RePt3 (I4/mmm)

RePt3 was built from MoPt3 (I4/mmm) by replacing Mo by Re.

The geometry is from r2SCAN (500 eV cutoff) under symmetry constraints. Values from the hybrid HSE06 follow a separate relaxation.

Computing times, on virtual CPUs of a shared AMD EPYC server
Method | k-points | One run
r2SCAN | 14×14×14 | 53 s on 1 CPU
r2SCAN+SOC | 14×14×14 | 78 s on 2 CPUs
HSE06 | 11×11×11 | 34 s on 8 CPUs
HISS | 11×11×11 | 38 s on 8 CPUs
One run is the wall time to compute the 4-atom cell from scratch, at fixed geometry with those k-points, plus any analysis of its bands, orbitals and charges, which differs between methods.

The plasma energy is the unscreened one, from the bands' slopes on the Fermi surface, which was sampled on a fine grid of its own, and not on the k-mesh. It is not the plasmon's energy, which is shifted by transitions between bands. Among metals that have been measured, Drude fits to optical data mostly come within 10% of such values for simple and noble metals. They are up to about 40% lower for transition metals and their compounds, and lower still for strongly correlated ones. The mean over directions is a root mean square, and can be far from the value in any one direction: here the values in the basal plane and along c differ by a factor of up to 1.8. Spin-orbit coupling can matter with Pt and Re: in tests on metals with 5d elements, it lowered the plasma energy by 5% typically and 17% at most. The resistivity is only the part that phonons cause in a perfect, ordered crystal, by the Boltzmann equation with harmonic phonons and no thermal expansion. In tests, half of 74 compounds measured 1.1 to 2 times r2SCAN's value, or 1.2 to 2.1 times PBEsol's, in part from their defects. A quarter measured more, carbides often several times as much, and a few about a third less than was computed. Spin-orbit coupling is left out, and can matter with Pt or Re: in tests with Ta, W, Re, Ir and Pt, leaving it out put the resistivity 4 to 36% low. The mean over directions is the inverse of the mean conductivity, and is near a polycrystal's value. HSE06 tends to make a metal's bands too wide and its moments too large, so a GGA is often nearer to measurement.

The crystal is tetragonal (I4/mmm). Its primitive cell in POSCAR format:
RePt3
1.0
-1.9393 1.9393 3.9731
1.9393 -1.9393 3.9731
1.9393 1.9393 -3.9731
Re Pt
1 3
Direct
0 0 0
0.5 0.5 0
0.75 0.25 0.5
0.25 0.75 0.5

Method | Formation energy (eV/atom) | Volume per atom (Å³) | Resistivity from phonons at 300 K (mean over directions), in μΩ cm | Drude plasma energy (mean over directions), in eV
r2SCAN | −0.045 | 14.94 | 10.9 | 5.96
HSE06 | −0.079 | 14.76 | n/a | n/a

It has no band gap in r2SCAN, and the states at the Fermi level are mainly Re d and Pt d. It has none in HSE06 or HISS either.

A sample of this composition has been made, with a cell that fits Fm-3m (Korolkov et al., 2006).

At 0 K, r2SCAN finds no imaginary vibration in a supercell of 500 atoms.